SrSnS2 (P21/m)

The starting structure is a calculated one from the Open Quantum Materials Database.

The geometry is from PBEsol (our DFT code, 420 eV cutoff) under symmetry constraints. Single-point runs followed with the hybrid HSE06 (VASP). Values from the machine-learned potential PET-OMAD-S and r2SCAN (our DFT code) follow a separate relaxation.

Computing times, on virtual CPUs of a shared AMD EPYC server
Method | k-points | One run
PBEsol (our DFT code) | 6×6×2 | 22 s on 1 CPU
r2SCAN (our DFT code) | 6×6×2 | 30 s on 1 CPU
TASK (VASP) | 6×6×2 | not given
HSE06 (VASP) | 3×3×1 | not given
PET-OMAD-S | n/a | under 1 s on 1 CPU
One run is the wall time to compute the 8-atom cell from scratch, at fixed geometry with those k-points, plus any analysis of its bands, orbitals and charges, which differs between methods.

The formation energy's elemental references include the S8 molecule.

data_SrSnS2
_symmetry_space_group_name_H-M 'P21/m'
_symmetry_Int_Tables_number 11
_cell_length_a 4.202
_cell_length_b 4.143
_cell_length_c 11.77
_cell_angle_alpha 90
_cell_angle_beta 90.61
_cell_angle_gamma 90
loop_
_atom_site_label
_atom_site_fract_x
_atom_site_fract_y
_atom_site_fract_z
S1 0.1828 0.25 0.8769
S2 0.2461 0.25 0.3731
Sr1 0.2518 0.25 0.6291
Sn1 0.24 0.25 0.1242

Sr has 6 S at 2.93 to 3.01 Å; Sn has 6 S at 2.73 to 3.19 Å.

Property | PBEsol | HSE06 | PET-OMAD-S | r2SCAN
Band gap (eV) | 0.56 | 0.89 | n/a | 0.53
Formation energy (eV/atom) | −1.324 | n/a | −1.322 | −1.451
Volume per atom (Å³) | 25.61 | n/a | 25.45 | 26.74
Bulk modulus (GPa) | 46 | n/a | 46 | 42
Harmonic-mean electron mass (m_e) | 0.236 | n/a | n/a | 0.294
Harmonic-mean hole mass (m_e) | 0.18 | n/a | n/a | 0.58
Shear modulus (GPa) | 24 | n/a | 23 | 21

In PBEsol the gap is nearly direct; the valence edge is mainly S p and Sn s; the conduction edge is mainly Sn p. TASK in the program VASP disagrees on the band gap, giving 1.14 eV.

At 0 K, PBEsol finds a vibration that is very soft or unstable, though r2SCAN finds no imaginary vibration at the zone centre.